Relaxed structures: LiInO2

Biaxial strain was applied to LiInO2 in the (001) plane. Positive strain is tensile. Indices refer to the conventional cell of the ordered crystal (P4/nmm). The atoms and the rest of the lattice relaxed, so that the only stress is the imposed one.

LiInO2 (P4/nmm), -1.5% biaxial strain in the (001) plane, relaxed in PBE+D3(BJ) (VASP):
{"group": "P4/nmm", "origin": 2, "cell": {"a": 3.274, "c": 8.451}, "sites": [["In", "2c", 0.25, 0.25, 0.1537], ["Li", "2b", 0.25, 0.75, 0.5], ["O", "2c", 0.25, 0.25, 0.3874], ["O", "2c", 0.25, 0.25, 0.8959]]}

LiInO2 (P4/nmm), -0.75% biaxial strain in the (001) plane, relaxed in PBE+D3(BJ) (VASP):
{"group": "P4/nmm", "origin": 2, "cell": {"a": 3.299, "c": 8.408}, "sites": [["In", "2c", 0.25, 0.25, 0.1532], ["Li", "2b", 0.25, 0.75, 0.5], ["O", "2c", 0.25, 0.25, 0.388], ["O", "2c", 0.25, 0.25, 0.8954]]}

LiInO2 (P4/nmm), +0.75% biaxial strain in the (001) plane, relaxed in PBE+D3(BJ) (VASP):
{"group": "P4/nmm", "origin": 2, "cell": {"a": 3.349, "c": 8.325}, "sites": [["In", "2c", 0.25, 0.25, 0.1522], ["Li", "2b", 0.25, 0.75, 0.5], ["O", "2c", 0.25, 0.25, 0.3893], ["O", "2c", 0.25, 0.25, 0.8944]]}

LiInO2 (P4/nmm), +1.5% biaxial strain in the (001) plane, relaxed in PBE+D3(BJ) (VASP):
{"group": "P4/nmm", "origin": 2, "cell": {"a": 3.374, "c": 8.285}, "sites": [["In", "2c", 0.25, 0.25, 0.1518], ["Li", "2b", 0.25, 0.75, 0.5], ["O", "2c", 0.25, 0.25, 0.39], ["O", "2c", 0.25, 0.25, 0.8939]]}

LiInO2 (P4/nmm), +1.5% biaxial strain in the (001) plane, other dimensions held, relaxed in PBE+D3(BJ) (VASP):
{"group": "P4/nmm", "origin": 2, "cell": {"a": 3.374, "c": 8.366}, "sites": [["In", "2c", 0.25, 0.25, 0.1518], ["Li", "2b", 0.25, 0.75, 0.5], ["O", "2c", 0.25, 0.25, 0.3886], ["O", "2c", 0.25, 0.25, 0.8952]]}
